RhPt3Cu12 (P4/mmm)

The starting structure is a calculated one from the Alexandria database (agm005872139).

Method
r2SCAN: meta-GGA DFT (our DFT code), gave the structure
PBEsol: plane-wave DFT (our DFT code), relaxed for itself
PET-MAD-S 1.6: machine-learned potential, relaxed for itself
N12-SX: hybrid DFT (VASP), at the r2SCAN geometry

Computing times, on virtual CPUs of a shared Intel Xeon server
Method | k-points | One run
r2SCAN (our DFT code) | 8×8×2 | 89 s on 2 CPUs
r2SCAN (VASP) | 8×8×2 | not given
PBEsol (our DFT code) | 8×8×2 | 58 s on 2 CPUs
TPSS (VASP) | 8×8×2 | not given
rMGGAC (VASP) | 8×8×2 | not given
N12-SX (VASP) | 8×8×2 | not given
HSE06 (our DFT code) | 8×8×2 | 1.8 min on 8 CPUs
PET-MAD-S 1.6 | n/a | under 1 s on 1 CPU
One run is the wall time to compute the 16-atom cell from scratch, at fixed geometry with those k-points, plus any analysis of its bands, orbitals and charges, which differs between methods. N12-SX (VASP) takes its exact exchange from every second k-point along each axis.

N12-SX tends to make a metal's bands too wide and its moments too large, so a GGA is often nearer to measurement. N12-SX is a screened hybrid of the Minnesota family, on a nonseparable gradient form that was fitted to molecules and solids. The density of states is a broadened average over interpolated bands, and can be 20% or more from the value at the Fermi level itself.

Structure
The crystal is tetragonal, P4/mmm (No. 123), with a = 3.676 Å, c = 14.681 Å. Its sites are Cu 1c (1/2, 1/2, 0), 1d (1/2, 1/2, 1/2), 2h (1/2, 1/2, 0.2488), 4i (0, 1/2, 0.1232), 4i (0, 1/2, 0.3744); Rh 1a (0, 0, 0); Pt 1b (0, 0, 1/2), 2g (0, 0, 0.2487).

Properties
Property | r2SCAN | PBEsol | PET-MAD-S 1.6 | N12-SX
Formation energy (eV/atom) | −0.107 | −0.082 | −0.111 | n/a
Bulk modulus (GPa) | n/a | 199 | 166 | n/a
Density of states within 0.4 eV of E_F (states/eV per atom) | 0.56 | 0.60 | n/a | 0.35
Shear modulus (GPa) | n/a | 59 | 70 | n/a

Stability
At 0 K, PBEsol finds no imaginary vibration at the zone centre.